Relaxed structures: NiSnBi

The outermost plane of Sn on both faces of a (11-20) film of NiSnBi was replaced by In, Sb or Pb. The film has 24 atoms in its cell. They relaxed, at the in-plane lattice that an earlier step gave it.

A (11-20) film of NiSnBi, about 8 Å thick (on the ordered crystal's own axes), relaxed in PBEsol:
24
Lattice="8.9624 -0.0001 0 -2.0089 7.0697 0 0 0 19.3647" pbc="T T F"
Sn 4.78 2.513 6.407
Sn 2.174 4.556 6.407
Bi 7.153 0.608 6.471
Bi -0.199 6.462 6.471
Ni 2.277 1.975 6.625
Ni 4.676 5.094 6.625
Bi 0.575 2.773 8.511
Bi 6.379 4.297 8.511
Sn 3.277 0.959 8.674
Ni 5.892 1.573 8.682
Ni 1.061 5.496 8.682
Sn 3.676 6.111 8.674
Ni 2.065 1.962 10.683
Sn 4.681 2.576 10.691
Sn 2.273 4.493 10.691
Ni 4.888 5.108 10.683
Bi 7.383 0.762 10.854
Bi -0.43 6.308 10.854
Ni 5.68 1.559 12.739
Ni 1.273 5.51 12.739
Bi 0.805 2.927 12.894
Bi 6.148 4.143 12.894
Sn 3.178 1.021 12.958
Sn 3.775 6.048 12.958

A (11-20) film of NiSnBi, about 8 Å thick (on the ordered crystal's own axes), with In for the outermost Sn, relaxed in PBEsol:
24
Lattice="8.9624 -0.0001 0 -2.0089 7.0697 0 0 0 19.55" pbc="T T F"
In 4.699 2.553 6.502
In 2.255 4.516 6.502
Bi 7.167 0.692 6.57
Bi -0.214 6.377 6.57
Ni 2.203 1.882 6.746
Ni 4.75 5.187 6.746
Bi 0.546 2.733 8.593
Bi 6.408 4.337 8.593
Sn 3.284 0.927 8.773
Ni 5.937 1.619 8.78
Ni 1.016 5.45 8.78
Sn 3.67 6.142 8.773
Ni 2.02 1.915 10.77
Sn 4.674 2.607 10.777
Sn 2.279 4.462 10.777
Ni 4.933 5.154 10.77
Bi 7.412 0.802 10.957
Bi -0.459 6.268 10.957
Ni 5.755 1.653 12.804
Ni 1.199 5.417 12.804
In 3.259 0.982 13.048
Bi 0.791 2.843 12.98
Bi 6.163 4.227 12.98
In 3.694 6.088 13.048

A (11-20) film of NiSnBi, about 8 Å thick (on the ordered crystal's own axes), with Sb for the outermost Sn, relaxed in PBEsol:
24
Lattice="8.9624 -0.0001 0 -2.0089 7.0697 0 0 0 19.55" pbc="T T F"
Sb 5.049 2.319 6.468
Sb 1.905 4.751 6.468
Bi 7.293 0.139 6.56
Bi -0.339 6.93 6.56
Ni 2.595 2.382 6.812
Ni 4.359 4.687 6.812
Bi 0.564 2.797 8.592
Bi 6.389 4.273 8.592
Ni 5.925 1.496 8.734
Ni 1.029 5.574 8.734
Sn 3.267 1.003 8.8
Sn 3.686 6.066 8.8
Ni 2.033 2.039 10.816
Sn 4.691 2.531 10.75
Sn 2.263 4.538 10.75
Ni 4.92 5.031 10.816
Bi 7.394 0.738 10.958
Bi -0.44 6.331 10.958
Ni 5.363 1.153 12.738
Ni 1.59 5.917 12.738
Bi 0.665 3.396 12.99
Bi 6.288 3.674 12.99
Sb 2.909 1.216 13.082
Sb 4.044 5.854 13.082

A (11-20) film of NiSnBi, about 8 Å thick (on the ordered crystal's own axes), with Pb for the outermost Sn, relaxed in PBEsol:
24
Lattice="8.9624 -0.0001 0 -2.0089 7.0697 0 0 0 19.55" pbc="T T F"
Pb 4.771 2.496 6.309
Pb 2.182 4.573 6.309
Bi 7.315 0.639 6.663
Ni 2.145 1.916 6.743
Ni 4.809 5.153 6.743
Bi -0.361 6.43 6.663
Bi 0.595 2.844 8.649
Bi 6.358 4.226 8.649
Sn 3.303 0.995 8.731
Sn 3.651 6.074 8.731
Ni 5.896 1.544 8.782
Ni 1.057 5.525 8.782
Ni 2.062 1.99 10.768
Sn 4.655 2.539 10.819
Sn 2.298 4.53 10.819
Ni 4.892 5.079 10.768
Bi 7.363 0.691 10.901
Bi -0.409 6.379 10.901
Ni 5.813 1.618 12.807
Ni 1.141 5.451 12.807
Bi 0.643 2.895 12.887
Bi 6.31 4.174 12.887
Pb 3.187 1.038 13.241
Pb 3.767 6.031 13.241
